Relaxed structures: AgRhSe2

In AgRhSe2, every Ag atom was replaced by Li or Na. Each began in the structure of AgRhSe2, and the atoms and the lattice relaxed within its symmetry.

AgRhSe2 (R3m), relaxed in HSE06 (VASP):
{"group": "R3m", "cell": {"a": 3.725, "c": 20.71}, "sites": [["Ag", "3a", 0, 0, 0.0011], ["Rh", "3a", 0, 0, 0.85], ["Se", "3a", 0, 0, 0.1242], ["Se", "3a", 0, 0, 0.5792]]}

AgRhSe2 (R3m), relaxed in PBEsol (Quantum ESPRESSO):
{"group": "R3m", "cell": {"a": 3.735, "c": 20.09}, "sites": [["Ag", "3a", 0, 0, 0.9994], ["Rh", "3a", 0, 0, 0.8503], ["Se", "3a", 0, 0, 0.124], ["Se", "3a", 0, 0, 0.5808]]}

AgRhSe2 (R3m), relaxed in r2SCAN (VASP):
{"group": "R3m", "cell": {"a": 3.738, "c": 20.632}, "sites": [["Ag", "3a", 0, 0, 0.0007], ["Rh", "3a", 0, 0, 0.8497], ["Se", "3a", 0, 0, 0.1234], ["Se", "3a", 0, 0, 0.5807]]}

LiRhSe2 (R3m), relaxed in PBEsol (Quantum ESPRESSO):
{"group": "R3m", "cell": {"a": 3.725, "c": 19.447}, "sites": [["Li", "3a", 0, 0, 0.9934], ["Rh", "3a", 0, 0, 0.8526], ["Se", "3a", 0, 0, 0.1231], ["Se", "3a", 0, 0, 0.5853]]}

LiRhSe2 (R3m), relaxed in r2SCAN (VASP):
{"group": "R3m", "cell": {"a": 3.735, "c": 19.65}, "sites": [["Li", "3a", 0, 0, 0.9934], ["Rh", "3a", 0, 0, 0.8522], ["Se", "3a", 0, 0, 0.122], ["Se", "3a", 0, 0, 0.5869]]}

NaRhSe2 (R3m), unstable to distortion according to a learned potential, relaxed in PBEsol (Quantum ESPRESSO):
{"group": "R3m", "cell": {"a": 3.765, "c": 21.58}, "sites": [["Na", "3a", 0, 0, 0.0016], ["Rh", "3a", 0, 0, 0.1483], ["Se", "3a", 0, 0, 0.4246], ["Se", "3a", 0, 0, 0.871]]}

NaRhSe2 (R3m), unstable to distortion according to a learned potential, relaxed in r2SCAN (VASP):
{"group": "R3m", "cell": {"a": 3.779, "c": 21.666}, "sites": [["Na", "3a", 0, 0, 0.9978], ["Rh", "3a", 0, 0, 0.8517], ["Se", "3a", 0, 0, 0.1277], ["Se", "3a", 0, 0, 0.5774]]}

NaRhSe2 (R3m), held on the lattice of AgRhSe2, relaxed in HSE06 (VASP):
{"group": "R3m", "cell": {"a": 3.725, "c": 20.715}, "sites": [["Na", "3a", 0, 0, 0.002], ["Rh", "3a", 0, 0, 0.1484], ["Se", "3a", 0, 0, 0.4216], ["Se", "3a", 0, 0, 0.8735]]}

NaRhSe2 (R3m), held on the lattice of AgRhSe2, relaxed in PBEsol (Quantum ESPRESSO):
{"group": "R3m", "cell": {"a": 3.735, "c": 20.089}, "sites": [["Na", "3a", 0, 0, 0.9976], ["Rh", "3a", 0, 0, 0.8516], ["Se", "3a", 0, 0, 0.127], ["Se", "3a", 0, 0, 0.5783]]}

NaRhSe2 (R3m), held on the lattice of AgRhSe2, relaxed in r2SCAN (VASP):
{"group": "R3m", "cell": {"a": 3.738, "c": 20.632}, "sites": [["Na", "3a", 0, 0, 0.0025], ["Rh", "3a", 0, 0, 0.1484], ["Se", "3a", 0, 0, 0.4205], ["Se", "3a", 0, 0, 0.8741]]}
